Orthorhombic Hg2Ga3AlIn2 from first principles

Hg2Ga3AlIn2 was modelled from Zn2Ga3Al3 (C2/m) by replacing 66.7% of the Al by In in an ordered pattern, then replacing Zn by Hg.

We optimised the atoms and lattice with plane-wave r2SCAN in our DFT code, keeping the symmetry. For comparison we relaxed it with PBEsol (our DFT code) and the machine-learned potential SevenNet-l3i5.

Computing times, on virtual CPUs of a shared AMD EPYC server
Method | k-points | One run
r2SCAN (our DFT code) | 9×9×9 | 2.3 min on 1 CPU
r2SCAN (GPAW) | 9×9×9 | not given
PBEsol (our DFT code) | 9×9×9 | 84 s on 1 CPU
OFR2 (VASP) | 9×9×9 | not given
LAK (VASP) | 9×9×9 | not given
HSE06 (our DFT code) | 7×7×7 | 2.2 min on 8 CPUs
SevenNet-l3i5 | n/a | under 1 s on 1 CPU
One run is the wall time to compute the 8-atom cell from scratch, at fixed geometry with those k-points, plus any analysis of its bands, orbitals and charges, which differs between methods.

The density of states is a broadened average over interpolated bands, and can be 20% or more from the value at the Fermi level itself.

The crystal is orthorhombic (Immm). Its primitive cell in JSON:
{"lattice_angstrom": [[0.0, -4.1532, 0.0002], [-1.0214, 0.0002, 4.3575], [-9.7863, 2.0767, 0.0045]], "species": ["Al", "In", "In", "Hg", "Hg", "Ga", "Ga", "Ga"], "fractional": [[0.5, 0.5, 0.0], [0.621, 0.879, 0.242], [0.379, 0.121, 0.758], [0.7455, 0.2545, 0.491], [0.2545, 0.7455, 0.509], [0.0, 0.0, 0.0], [0.9056, 0.5944, 0.8112], [0.0944, 0.4056, 0.1888]]}

Property | r2SCAN | PBEsol | SevenNet-l3i5
Formation energy (eV/atom) | 0.119 | 0.052 | 0.048
Volume per atom (Å³) | 22.14 | 21.09 | 23.20
Bulk modulus (GPa) | n/a | n/a | 37
Density of states at E_F (states/eV per atom) | 0.32 | 0.36 | n/a

It has no band gap in r2SCAN. It has none in HSE06 either. Local-orbital vdW-DF in the program SIESTA has no result, as its relaxation didn't settle in 14 steps. r2SCAN+SOC in our DFT code has no result, as its relaxation didn't settle in 14 steps.

At 0 K, PBEsol finds almost no stiffness against one strain, though the hybrid HSE06 in our DFT code finds no imaginary vibration at the zone centre. In r2SCAN it is unstable against its elements.